Relaxed structures: PdNiGe2

A uniaxial stress strained PdNiGe2 along [001]. Positive strain is tensile. Indices refer to the conventional cell of the ordered crystal (Pmn21). The atoms and the rest of the lattice relaxed, so that the only stress is the imposed one.

PdNiGe2 (Pmn21), -1% uniaxial strain along [001], relaxed in PBE:
{"group": "Pmn2_1", "cell": {"a": 3.583, "b": 5.632, "c": 6.024}, "sites": [["Ge", "2a", 0, 0.4271, 0.0894], ["Ge", "2a", 0, 0.9434, 0.4144], ["Ni", "2a", 0, 0.7521, 0.8087], ["Pd", "2a", 0, 0.2602, 0.6876]]}

PdNiGe2 (Pmn21), -0.5% uniaxial strain along [001], relaxed in PBE:
{"group": "Pmn2_1", "cell": {"a": 3.575, "b": 5.625, "c": 6.054}, "sites": [["Ge", "2a", 0, 0.4271, 0.0885], ["Ge", "2a", 0, 0.944, 0.4149], ["Ni", "2a", 0, 0.7519, 0.8086], ["Pd", "2a", 0, 0.2599, 0.6881]]}

PdNiGe2 (Pmn21), +0.5% uniaxial strain along [001], relaxed in PBE:
{"group": "Pmn2_1", "cell": {"a": 3.557, "b": 5.613, "c": 6.115}, "sites": [["Ge", "2a", 0, 0.427, 0.0867], ["Ge", "2a", 0, 0.9452, 0.4159], ["Ni", "2a", 0, 0.7513, 0.8084], ["Pd", "2a", 0, 0.2594, 0.6891]]}

PdNiGe2 (Pmn21), +1% uniaxial strain along [001], relaxed in PBE:
{"group": "Pmn2_1", "cell": {"a": 3.547, "b": 5.61, "c": 6.146}, "sites": [["Ge", "2a", 0, 0.427, 0.0857], ["Ge", "2a", 0, 0.9458, 0.4165], ["Ni", "2a", 0, 0.751, 0.8083], ["Pd", "2a", 0, 0.2591, 0.6896]]}

PdNiGe2 (Pmn21), +1% uniaxial strain along [001], other dimensions held, relaxed in PBE:
{"group": "Pmn2_1", "cell": {"a": 3.566, "b": 5.619, "c": 6.146}, "sites": [["Ge", "2a", 0, 0.4276, 0.0864], ["Ge", "2a", 0, 0.9462, 0.4158], ["Ni", "2a", 0, 0.7507, 0.808], ["Pd", "2a", 0, 0.2588, 0.6898]]}
